Relaxed structures: K4Re2OCl10

In K4Re2OCl10, one Re atom in 4 was replaced by Al, Tc or W. All runs used one cell of 34 atoms, in which the atoms and the lattice relaxed.

K4Re2OCl10 (Fmmm), spin-polarized, not the ground state, relaxed in PBEsol:
{"group": "Fmmm", "cell": {"a": 9.893, "b": 9.918, "c": 17.593}, "sites": [["Cl", "8i", 0, 0, 0.2393], ["Cl", "16m", 0, 0.2388, 0.1116], ["Cl", "16n", 0.2393, 0, 0.1114], ["K", "8e", 0.25, 0.25, 0], ["K", "8f", 0.25, 0.25, 0.25], ["O", "4a", 0, 0, 0], ["Re", "8i", 0, 0, 0.104]]}

K4Re2OCl10 (Fmmm), spin-polarized, not the ground state, relaxed in r2SCAN:
{"group": "Fmmm", "cell": {"a": 10.009, "b": 10.016, "c": 17.693}, "sites": [["Cl", "8i", 0, 0, 0.2392], ["Cl", "16m", 0, 0.2381, 0.1108], ["Cl", "16n", 0.2383, 0, 0.1108], ["K", "8e", 0.25, 0.25, 0], ["K", "8f", 0.25, 0.25, 0.25], ["O", "4a", 0, 0, 0], ["Re", "8i", 0, 0, 0.1033]]}

Al substituting for Re in K4Re2OCl10 (Fmmm), 1 in 4, spin-polarized, not the ground state, relaxed in PBEsol:
34
Lattice="-7.0342 7.0342 0 -7.0629 -7.0629 0 3.5314 3.5314 8.7044" pbc="T T T"
K -7.056 -3.553 0.009
K -10.587 -0.021 0.009
K -3.51 -0.007 0.009
O 0 0 0.022
K -7.041 3.524 0.009
Cl -8.68 -1.646 1.878
Cl -5.415 -1.648 1.868
Re 0 0 1.851
Cl -8.682 1.619 1.868
Cl -5.417 1.617 1.878
Cl -5.387 -5.387 1.971
Cl -1.676 -1.676 1.971
Al -7.049 -0.014 1.995
Cl -1.674 1.674 1.977
Cl -5.361 5.361 1.977
Cl 0 0 4.224
K -6.941 -3.468 4.289
K -3.595 -0.122 4.289
Cl -7.049 -0.014 4.258
K -10.502 0.093 4.289
K -7.156 3.439 4.289
Cl -3.531 -3.531 4.51
Cl -3.517 3.517 4.561
Cl -5.182 1.852 6.747
Cl -1.852 5.182 6.747
Cl -5.205 -1.858 6.763
Cl -1.859 -1.859 6.755
Cl -8.892 1.829 6.763
Cl -1.852 1.852 6.757
Cl 1.859 1.859 6.755
Cl -5.182 5.182 6.757
Re -3.531 -3.531 6.9
Re -3.517 3.517 6.945
O -3.517 3.517 8.674

Tc substituting for Re in K4Re2OCl10 (Fmmm), 1 in 4, spin-polarized, not the ground state, relaxed in PBEsol:
34
Lattice="-7.0006 7.0006 0 -6.9879 -6.9879 0 3.4939 3.4939 8.8217" pbc="T T T"
K -6.993 -3.481 0.012
K -10.482 0.007 0.012
K -3.507 0.006 0.012
O 0 0 0.012
K -6.995 3.494 0.012
Tc -6.994 0.006 1.839
Re 0 0 1.843
Cl -5.316 -5.316 1.969
Cl -8.672 -1.671 1.959
Cl -5.316 -1.672 1.959
Cl -1.672 -1.672 1.969
Cl -8.673 1.685 1.959
Cl -5.317 1.684 1.959
Cl -1.673 1.673 1.974
Cl -5.328 5.328 1.974
Cl -6.994 0.006 4.224
Cl 0 0 4.221
K -6.961 -3.433 4.378
K -10.433 0.04 4.378
K -3.555 -0.027 4.378
K -7.028 3.445 4.378
Cl -3.494 -3.494 4.621
Cl -3.5 3.5 4.604
Cl -5.169 -1.819 6.868
Cl -1.822 -1.822 6.871
Cl -8.82 1.832 6.868
Cl -5.172 1.829 6.852
Cl -1.83 1.83 6.85
Cl 1.822 1.822 6.871
Cl -5.171 5.171 6.85
Cl -1.829 5.172 6.852
Re -3.494 -3.494 7.006
Re -3.5 3.5 6.983
O -3.5 3.5 8.808

Tc substituting for Re in K4Re2OCl10 (Fmmm), 1 in 4, spin-polarized, not the ground state, relaxed in r2SCAN:
34
Lattice="-7.0625 7.0625 0 -7.0593 -7.0593 0 3.5297 3.5297 8.8972" pbc="T T T"
K -7.061 -3.523 0.008
K -10.586 0.002 0.008
K -3.536 0.001 0.008
O 0 0 0.007
K -7.061 3.526 0.008
Tc -7.061 0.002 1.869
Re 0 0 1.87
Cl -5.373 -5.373 1.978
Cl -8.751 -1.688 1.972
Cl -5.37 -1.689 1.972
Cl -1.687 -1.687 1.978
Cl -8.752 1.692 1.972
Cl -5.371 1.691 1.972
Cl -1.686 1.686 1.979
Cl -5.377 5.376 1.979
Cl -7.061 0.002 4.276
Cl 0 0 4.273
K -7.029 -3.503 4.429
K -10.565 0.033 4.429
K -3.556 -0.03 4.429
K -7.092 3.506 4.429
Cl -3.53 -3.53 4.639
Cl -3.531 3.531 4.622
Cl -5.215 -1.844 6.932
Cl -1.845 -1.845 6.932
Cl -8.907 1.848 6.932
Cl -5.215 1.848 6.918
Cl -1.848 1.848 6.917
Cl 1.845 1.845 6.932
Cl -5.215 5.214 6.917
Cl -1.848 5.215 6.918
Re -3.53 -3.53 7.046
Re -3.531 3.531 7.021
O -3.531 3.531 8.888

W substituting for Re in K4Re2OCl10 (Fmmm), 1 in 4, spin-polarized, not the ground state, relaxed in PBEsol:
34
Lattice="-6.9693 6.9693 0 -7.08 -7.08 0 3.54 3.54 8.7835" pbc="T T T"
O -7.025 -0.055 0.015
O 0 0 0
W -7.025 -0.055 1.824
Re 0 0 1.831
Cl -5.339 -1.741 1.948
Cl -8.71 1.63 1.948
Cl -5.403 -5.403 1.968
Cl -8.718 -1.749 1.98
Cl -1.677 -1.677 1.968
Cl -5.331 1.638 1.98
Cl -1.675 1.675 1.967
Cl -5.295 5.295 1.967
Cl -7.025 -0.055 4.227
Cl 0 0 4.222
K -3.453 -0.069 4.406
K -7.039 3.516 4.406
K 0.069 3.453 4.406
K -3.516 7.039 4.406
Cl -3.485 3.485 4.533
Cl -3.54 -3.54 4.57
Cl -5.216 -1.864 6.816
Cl -1.861 -1.861 6.819
Cl -8.833 1.753 6.816
Cl -5.163 1.807 6.8
Cl 1.861 1.861 6.819
Cl -1.807 5.163 6.8
Cl -1.819 1.819 6.854
Re -3.485 3.485 6.879
Cl -5.15 5.15 6.854
Re -3.54 -3.54 6.959
K -3.545 -0.055 8.779
K -7.025 3.424 8.779
K 0.055 3.545 8.779
K -3.424 7.025 8.779

W substituting for Re in K4Re2OCl10 (Fmmm), 1 in 4, spin-polarized, not the ground state, relaxed in r2SCAN:
34
Lattice="-7.0383 7.0383 0 -7.1375 -7.1375 0 3.5688 3.5688 8.8606" pbc="T T T"
O -7.088 -0.05 0.031
W -7.088 -0.05 1.825
Re 0 0 1.865
Cl -5.448 -5.448 1.975
Cl -8.792 -1.753 1.981
Cl -5.395 -1.743 1.961
Cl -1.689 -1.689 1.975
Cl -8.781 1.644 1.961
Cl -5.384 1.654 1.981
Cl -1.687 1.687 1.978
Cl -5.351 5.351 1.978
Cl -7.088 -0.05 4.25
Cl 0 0 4.277
K -3.492 -0.064 4.463
K -7.102 3.546 4.463
K 0.064 3.492 4.463
K -3.546 7.102 4.463
Cl -3.569 -3.569 4.589
Cl -3.519 3.519 4.575
Cl -5.259 -1.879 6.875
Cl -1.876 -1.876 6.882
Cl -8.917 1.78 6.875
Cl -5.211 1.827 6.868
Cl -1.842 1.842 6.931
Cl 1.876 1.876 6.882
Re -3.519 3.519 6.938
Cl -5.196 5.196 6.931
Cl -1.827 5.211 6.868
Re -3.569 -3.569 7
K -3.578 -0.067 8.847
K -7.105 3.46 8.847
K 0.067 3.578 8.847
K -3.46 7.105 8.847
O -3.569 -3.569 8.857
